Relaxed structures: GaVS2Se2

In GaVS2Se2, every V atom was replaced by As, Nb or Ta. Each began in the structure of GaVS2Se2, and the atoms and the lattice relaxed within its symmetry.

GaAsS2Se2 (Pm), held on the lattice of GaVS2Se2, relaxed in PBE+D3(BJ) (GPAW):
{"group": "Pm", "cell": {"a": 5.686, "b": 3.303, "c": 6.225, "beta": 90.84}, "sites": [["As", "1b", 0.9981, 0.5, 0.501], ["Ga", "1a", 0.9719, 0, 0.0057], ["S", "1a", 0.745, 0, 0.6654], ["S", "1b", 0.7366, 0.5, 0.173], ["Se", "1a", 0.2727, 0, 0.3237], ["Se", "1b", 0.2757, 0.5, 0.8312]]}
